Relaxed structures: ScGa

Films of ScGa with (110) faces were cut to different thicknesses. Each has the bulk's composition, and bare surfaces. The in-plane lattice was held at the bulk's, and all atoms relaxed.

The (110) surface of ScGa (Pm-3m), 4.7 Å film, relaxed in PBE (GPAW):
4
Lattice="3.3559 0 0 0 4.746 0 0 0 15.3737" pbc="T T F"
Sc 0 2.373 6.331
Ga 1.678 0 6.614
Ga 1.678 2.373 8.759
Sc 0 0 9.043

The (110) surface of ScGa (Pm-3m), 9.5 Å film, relaxed in PBE (GPAW):
8
Lattice="3.3559 0 0 0 4.746 0 0 0 20.1211" pbc="T T F"
Sc 0 2.373 6.413
Ga 1.678 0 6.479
Ga 1.678 2.373 8.763
Sc 0 0 8.945
Sc 0 2.373 11.176
Ga 1.678 0 11.359
Ga 1.678 2.373 13.642
Sc 0 0 13.708

The (110) surface of ScGa (Pm-3m), 14.2 Å film, relaxed in PBE (GPAW):
12
Lattice="3.3559 0 0 0 4.746 0 0 0 24.8685" pbc="T T F"
Ga 1.678 0 6.437
Sc 0 2.373 6.412
Ga 1.678 2.373 8.779
Sc 0 0 8.921
Sc 0 2.373 11.206
Ga 1.678 0 11.298
Ga 1.678 2.373 13.57
Sc 0 0 13.663
Sc 0 2.373 15.948
Ga 1.678 0 16.089
Ga 1.678 2.373 18.431
Sc 0 0 18.457
